Relaxed structures: H2CdO2

Sheets with different numbers of (0001) layers were taken from layered H2CdO2, stacked as in the bulk. Indices refer to the conventional cell of the ordered crystal (P-3m1). Each sheet stands free in vacuum, and its atoms and in-plane lattice relaxed.

H2CdO2 (P-3m1), relaxed in r2SCAN+D3(BJ) (VASP):
{"group": "P-3m1", "cell": {"a": 3.512, "c": 4.565}, "sites": [["Cd", "1a", 0, 0, 0], ["H", "2d", "1/3", "2/3", 0.4553], ["O", "2d", "1/3", "2/3", 0.2433]]}

H2CdO2 (P-3m1), relaxed in PBEsol+D3(BJ) (SIESTA):
{"group": "P-3m1", "cell": {"a": 3.492, "c": 4.376}, "sites": [["Cd", "1a", 0, 0, 0], ["H", "2d", "1/3", "2/3", 0.4777], ["O", "2d", "1/3", "2/3", 0.2509]]}

A sheet of H2CdO2 (P-3m1), 1 layer, relaxed in r2SCAN+D3(BJ) (VASP):
5
Lattice="3.5087 0 0 -1.7544 3.0387 0 0 0 17.1658" pbc="T T F"
H 1.754 1.013 6.509
O 1.754 1.013 7.472
Cd 0 0 8.583
O 0 2.026 9.694
H 0 2.026 10.657

A sheet of H2CdO2 (P-3m1), 1 layer, relaxed in PBE+D3(BJ) (VASP):
5
Lattice="3.5544 0 0 -1.7772 3.0782 0 0 0 17.1658" pbc="T T F"
H 1.777 1.026 6.505
O 1.777 1.026 7.475
Cd 0 0 8.583
O 0 2.052 9.691
H 0 2.052 10.661

A sheet of H2CdO2 (P-3m1), 1 layer, relaxed in PBEsol+D3(BJ) (SIESTA):
5
Lattice="3.5021 0 0 -1.751 3.0329 0 0 0 17.1658" pbc="T T F"
H 1.751 1.011 6.507
O 1.751 1.011 7.489
Cd 0 0 8.583
O 0 2.022 9.677
H 0 2.022 10.659

A sheet of H2CdO2 (P-3m1), 2 layers, relaxed in r2SCAN+D3(BJ) (VASP):
10
Lattice="3.5089 0 0 -1.7545 3.0388 0 0 0 21.7489" pbc="T T F"
H 1.754 1.013 6.5
O 1.754 1.013 7.463
Cd 0 0 8.573
O 0 2.026 9.688
H 0 2.026 10.656
H 1.754 1.013 11.093
O 1.754 1.013 12.061
Cd 0 0 13.176
O 0 2.026 14.286
H 0 2.026 15.249

A sheet of H2CdO2 (P-3m1), 2 layers, relaxed in PBE+D3(BJ) (VASP):
10
Lattice="3.5515 0 0 -1.7757 3.0757 0 0 0 21.7489" pbc="T T F"
H 1.776 1.025 6.481
O 1.776 1.025 7.451
Cd 0 0 8.561
O 0 2.05 9.672
H 0 2.05 10.648
H 1.776 1.025 11.101
O 1.776 1.025 12.077
Cd 0 0 13.188
O 0 2.05 14.298
H 0 2.05 15.268

A sheet of H2CdO2 (P-3m1), 2 layers, relaxed in PBEsol+D3(BJ) (SIESTA):
10
Lattice="3.4962 0 0 -1.7481 3.0278 0 0 0 21.7489" pbc="T T F"
H 1.748 1.009 6.603
O 1.748 1.009 7.585
Cd 0 0 8.682
O 0 2.019 9.779
H 0 2.019 10.772
H 1.748 1.009 10.977
O 1.748 1.009 11.97
Cd 0 0 13.067
O 0 2.019 14.164
H 0 2.019 15.145

A sheet of H2CdO2 (P-3m1), 3 layers, relaxed in r2SCAN+D3(BJ) (VASP):
15
Lattice="3.5091 0 0 -1.7545 3.0389 0 0 0 26.332" pbc="T T F"
H 1.755 1.013 6.498
O 1.755 1.013 7.461
Cd 0 0 8.571
O 0 2.026 9.686
H 0 2.026 10.653
H 1.755 1.013 11.084
O 1.755 1.013 12.052
Cd 0 0 13.166
O 0 2.026 14.28
H 0 2.026 15.248
H 1.755 1.013 15.679
O 1.755 1.013 16.646
Cd 0 0 17.761
O 0 2.026 18.871
H 0 2.026 19.834

A sheet of H2CdO2 (P-3m1), 3 layers, relaxed in PBE+D3(BJ) (VASP):
15
Lattice="3.5512 0 0 -1.7756 3.0754 0 0 0 26.332" pbc="T T F"
H 1.776 1.025 6.471
O 1.776 1.025 7.441
Cd 0 0 8.551
O 0 2.05 9.661
H 0 2.05 10.637
H 1.776 1.025 11.08
O 1.776 1.025 12.055
Cd 0 0 13.166
O 0 2.05 14.277
H 0 2.05 15.252
H 1.776 1.025 15.695
O 1.776 1.025 16.671
Cd 0 0 17.781
O 0 2.05 18.891
H 0 2.05 19.861

A sheet of H2CdO2 (P-3m1), 3 layers, relaxed in PBEsol+D3(BJ) (SIESTA):
15
Lattice="3.4945 0 0 -1.7472 3.0263 0 0 0 26.332" pbc="T T F"
H 1.747 1.009 6.702
O 1.747 1.009 7.684
Cd 0 0 8.782
O 0 2.018 9.88
H 0 2.018 10.873
H 1.747 1.009 11.076
O 1.747 1.009 12.069
Cd 0 0 13.166
O 0 2.018 14.263
H 0 2.018 15.256
H 1.747 1.009 15.459
O 1.747 1.009 16.452
Cd 0 0 17.55
O 0 2.018 18.648
H 0 2.018 19.63

A sheet of H2CdO2 (P-3m1), 4 layers, relaxed in r2SCAN+D3(BJ) (VASP):
20
Lattice="3.5084 0 0 -1.7542 3.0384 0 0 0 30.9151" pbc="T T F"
H 1.754 1.013 6.486
O 1.754 1.013 7.448
Cd 0 0 8.559
O 0 2.026 9.674
H 0 2.026 10.641
H 1.754 1.013 11.077
O 1.754 1.013 12.044
Cd 0 0 13.159
O 0 2.026 14.274
H 0 2.026 15.242
H 1.754 1.013 15.673
O 1.754 1.013 16.641
Cd 0 0 17.756
O 0 2.026 18.871
H 0 2.026 19.838
H 1.754 1.013 20.274
O 1.754 1.013 21.241
Cd 0 0 22.356
O 0 2.026 23.467
H 0 2.026 24.429

A sheet of H2CdO2 (P-3m1), 4 layers, relaxed in PBE+D3(BJ) (VASP):
20
Lattice="3.5505 0 0 -1.7753 3.0748 0 0 0 30.9151" pbc="T T F"
H 1.775 1.025 6.452
O 1.775 1.025 7.422
Cd 0 0 8.532
O 0 2.05 9.643
H 0 2.05 10.619
H 1.775 1.025 11.064
O 1.775 1.025 12.039
Cd 0 0 13.15
O 0 2.05 14.261
H 0 2.05 15.237
H 1.775 1.025 15.678
O 1.775 1.025 16.654
Cd 0 0 17.765
O 0 2.05 18.876
H 0 2.05 19.851
H 1.775 1.025 20.296
O 1.775 1.025 21.272
Cd 0 0 22.383
O 0 2.05 23.493
H 0 2.05 24.463

A sheet of H2CdO2 (P-3m1), 4 layers, relaxed in PBEsol+D3(BJ) (SIESTA):
20
Lattice="3.4937 0 0 -1.7469 3.0257 0 0 0 30.9151" pbc="T T F"
H 1.747 1.009 6.803
O 1.747 1.009 7.784
Cd 0 0 8.883
O 0 2.017 9.981
H 0 2.017 10.974
H 1.747 1.009 11.179
O 1.747 1.009 12.172
Cd 0 0 13.269
O 0 2.017 14.366
H 0 2.017 15.359
H 1.747 1.009 15.556
O 1.747 1.009 16.549
Cd 0 0 17.646
O 0 2.017 18.743
H 0 2.017 19.736
H 1.747 1.009 19.941
O 1.747 1.009 20.934
Cd 0 0 22.032
O 0 2.017 23.131
H 0 2.017 24.113
